Relaxed structures: SnTe

Biaxial strain was applied to SnTe in the (0001) plane. Positive strain is tensile. The atoms and the rest of the lattice relaxed, so that the only stress is the imposed one.

SnTe (Fm-3m), +0.75% biaxial strain in the (0001) plane, relaxed in PBEsol (VASP):
{"group": "R-3m", "cell": {"a": 4.481, "c": 10.81}, "sites": [["Sn", "3a", 0, 0, 0], ["Te", "3b", 0, 0, 0.5]]}

SnTe (Fm-3m), +0.75% biaxial strain in the (0001) plane, relaxed in PBE (ABINIT):
{"group": "R-3m", "cell": {"a": 4.558, "c": 11.035}, "sites": [["Sn", "3a", 0, 0, 0], ["Te", "3b", 0, 0, 0.5]]}

SnTe (Fm-3m), +1.5% biaxial strain in the (0001) plane, relaxed in PBEsol (VASP):
{"group": "R3m", "cell": {"a": 4.514, "c": 10.728}, "sites": [["Sn", "3a", 0, 0, 0.0105], ["Te", "3a", 0, 0, 0.5105]]}

SnTe (Fm-3m), +1.5% biaxial strain in the (0001) plane, relaxed in PBE (CP2K):
{"group": "R3m", "cell": {"a": 4.611, "c": 10.994}, "sites": [["Sn", "3a", 0, 0, 0.0103], ["Te", "3a", 0, 0, 0.5108]]}

SnTe (Fm-3m), +2.25% biaxial strain in the (0001) plane, relaxed in PBEsol (VASP):
{"group": "R3m", "cell": {"a": 4.547, "c": 10.645}, "sites": [["Sn", "3a", 0, 0, 0.0106], ["Te", "3a", 0, 0, 0.5104]]}

SnTe (Fm-3m), +2.25% biaxial strain in the (0001) plane, relaxed in PBE (CP2K):
{"group": "R3m", "cell": {"a": 4.645, "c": 10.915}, "sites": [["Sn", "3a", 0, 0, 0.0103], ["Te", "3a", 0, 0, 0.5107]]}

SnTe (Fm-3m), +2.25% biaxial strain in the (0001) plane, other dimensions held, relaxed in PBEsol (VASP):
{"group": "R3m", "cell": {"a": 4.547, "c": 10.889}, "sites": [["Sn", "3a", 0, 0, 0.0093], ["Te", "3a", 0, 0, 0.5117]]}

SnTe (Fm-3m), +2.25% biaxial strain in the (0001) plane, other dimensions held, relaxed in PBE (ABINIT):
{"group": "R3m", "cell": {"a": 4.626, "c": 11.198}, "sites": [["Sn", "3a", 0, 0, 0.0006], ["Te", "3a", 0, 0, 0.5204]]}
